PbSnZn2Te4 (R3m)

The starting structure is that of PbTe (Fm-3m), with 1/2 of the Pb replaced by Zn and 1/4 of the Pb replaced by Sn in one ordered arrangement.

Method
PBEsol: plane-wave DFT (VASP), gave the structure
HSE06: hybrid DFT (VASP), at the PBEsol geometry
r2SCAN: meta-GGA DFT (VASP), relaxed for itself

Computing times, on virtual CPUs of a shared Intel Xeon server
Method | k-points | One run
PBEsol (VASP) | 10×10×10 | 4.7 min on 2 CPUs
mBEEF (VASP) | 10×10×10 | 9.1 min on 6 CPUs
r2SCAN (VASP) | 10×10×10 | 4.1 min on 16 CPUs
HSE06 (VASP) | 8×8×8 | 86 min on 16 CPUs
One run is the wall time to compute the 8-atom cell from scratch, at fixed geometry with those k-points, plus any analysis of its bands, orbitals and charges, which differs between methods. HSE06 (VASP) takes its exact exchange from every second k-point along each axis.

A machine-learned potential finds that this structure, once disturbed, distorts and gains at least 138 meV per atom. HSE06 tends to make a metal's bands too wide and its moments too large, so a GGA is often nearer to measurement. The density of states is a broadened average over interpolated bands, and can be 20% or more from the value at the Fermi level itself.

Structure
data_PbSnZn2Te4
_symmetry_space_group_name_H-M 'R3m'
_symmetry_Int_Tables_number 160
_cell_length_a 4.215
_cell_length_b 4.215
_cell_length_c 42.215
_cell_angle_alpha 90
_cell_angle_beta 90
_cell_angle_gamma 120
loop_
_atom_site_label
_atom_site_fract_x
_atom_site_fract_y
_atom_site_fract_z
Zn1 0 0 0.6209
Zn2 0 0 0.8803
Sn1 0 0 0.3691
Te1 0 0 0.9906
Te2 0 0 0.2511
Te3 0 0 0.5112
Te4 0 0 0.7471
Pb1 0 0 0.1297

Properties
Property | Method and value
Formation energy (eV/atom) | PBEsol gives −0.226, r2SCAN gives −0.282
Volume per atom (Å³) | PBEsol gives 27.06, r2SCAN gives 28.15
Density of states at E_F (states/eV per atom) | PBEsol gives 0.18, HSE06 gives 0.11, r2SCAN gives 0.14

It has no band gap in PBEsol. It has none in HSE06 either. The machine-learned potential SevenNet-l3i5 has no result, as it relaxes the crystal to another structure.